Relaxed structures: InVTe4

In InVTe4, the spins of the V atoms were started parallel, alternating in sign from one plane of V to the next, or absent. Indices refer to the conventional cell of the ordered crystal (P21/m). The atoms, the lattice and the sizes of the moments relaxed in each state.

InVTe4 (P21/m), no spin, relaxed in PBE+D3(BJ) (VASP):
{"group": "P2_1/m", "cell": {"a": 6.872, "b": 3.603, "c": 13.006, "beta": 100.86}, "sites": [["In", "2e", 0.2445, 0.75, 0.4873], ["Te", "2e", 0.0183, 0.75, 0.6548], ["Te", "2e", 0.1286, 0.75, 0.1421], ["Te", "2e", 0.3904, 0.75, 0.8996], ["Te", "2e", 0.4774, 0.25, 0.649], ["V", "2e", 0.1949, 0.25, 0.0036]]}

InVTe4 (P21/m), no spin, relaxed in LDA (CP2K):
{"group": "P2_1/m", "cell": {"a": 6.76, "b": 3.696, "c": 12.985, "beta": 100.33}, "sites": [["In", "2e", 0.2486, 0.75, 0.4908], ["Te", "2e", 0.0034, 0.25, 0.3505], ["Te", "2e", 0.1261, 0.75, 0.138], ["Te", "2e", 0.3886, 0.75, 0.9008], ["Te", "2e", 0.4663, 0.25, 0.6458], ["V", "2e", 0.1984, 0.25, 0.0048]]}
